Relaxed structures: Fe7Pt6

Films of Fe7Pt6 with (10-11) faces were cut to different thicknesses. Each has the bulk's composition, and bare surfaces. The in-plane lattice was held at the bulk's, and all atoms relaxed.

The (10-11) surface of Fe7Pt6 (R-3m), 4.1 Å film, spin-polarized, relaxed in PBEsol:
13
Lattice="9.0779 0.0001 0 -1.2456 4.5894 0 0 0 16.6707" pbc="T T F"
Fe 1.699 2.925 6.688
Pt 3.478 0.944 6.852
Pt 0.937 0.254 7.086
Fe 7.429 0.758 7.747
Fe 6.793 3.102 7.747
Pt 3.927 3.529 7.773
Fe 0 2.464 8.335
Pt 5.151 1.398 8.898
Fe 2.284 1.826 8.923
Fe 1.648 4.169 8.923
Pt 0.309 0.084 9.584
Pt 5.6 3.984 9.818
Fe 7.378 2.003 9.982

The (10-11) surface of Fe7Pt6 (R-3m), 8.1 Å film, spin-polarized, relaxed in PBEsol:
26
Lattice="9.0779 0.0001 0 -1.2456 4.5894 0 0 0 20.7382" pbc="T T F"
Fe 1.762 2.942 6.622
Pt 3.498 0.949 6.783
Pt 0.897 0.243 7.173
Pt 4.073 3.569 7.68
Fe 7.381 0.741 7.769
Fe 6.743 3.092 7.769
Fe 0.003 2.464 8.254
Fe 2.337 1.873 8.806
Fe 1.718 4.155 8.806
Pt 5.047 1.37 8.996
Pt 0.489 0.133 9.835
Fe 7.394 2.007 9.893
Pt 5.721 4.016 9.996
Pt 3.357 3.375 10.742
Fe 2.93 0.795 10.845
Pt 0.757 2.669 10.903
Pt 5.277 1.432 11.742
Fe 7.987 0.929 11.932
Fe 7.36 3.236 11.932
Fe 1.243 0.337 12.484
Fe 2.943 2.061 12.97
Fe 2.335 4.299 12.97
Pt 5.005 3.822 13.058
Pt 0.349 2.558 13.565
Pt 6.825 1.852 13.955
Fe 7.316 4.449 14.117

The (10-11) surface of Fe7Pt6 (R-3m), 12.2 Å film, spin-polarized, relaxed in PBEsol:
39
Lattice="9.0779 0.0001 0 -1.2456 4.5894 0 0 0 24.8058" pbc="T T F"
Fe 1.759 2.941 6.605
Pt 3.499 0.95 6.759
Pt 0.894 0.243 7.166
Pt 4.08 3.571 7.675
Fe 7.388 0.743 7.774
Fe 6.75 3.094 7.774
Fe 0.005 2.465 8.259
Fe 2.322 1.873 8.773
Fe 1.705 4.148 8.773
Pt 5.045 1.369 8.969
Pt 0.507 0.138 9.841
Fe 7.403 2.009 9.893
Pt 5.741 4.022 10.017
Pt 3.364 3.377 10.668
Fe 2.96 0.803 10.779
Pt 0.755 2.669 11.002
Pt 5.368 1.457 11.697
Fe 7.99 0.941 11.952
Fe 7.369 3.228 11.952
Fe 1.246 0.338 12.403
Fe 2.954 2.038 12.854
Fe 2.334 4.325 12.854
Pt 4.956 3.809 13.109
Pt 0.491 2.597 13.803
Fe 7.364 4.462 14.027
Pt 6.96 1.889 14.137
Pt 4.582 1.244 14.789
Fe 2.921 3.256 14.913
Pt 1.984 0.539 14.965
Pt 5.278 3.896 15.836
Fe 8.619 1.118 16.033
Fe 8.001 3.393 16.033
Fe 1.241 2.8 16.547
Fe 3.574 2.172 17.032
Fe 2.936 4.523 17.032
Pt 6.244 1.695 17.131
Pt 1.597 0.433 17.64
Pt 6.825 4.316 18.047
Fe -0.513 2.325 18.2
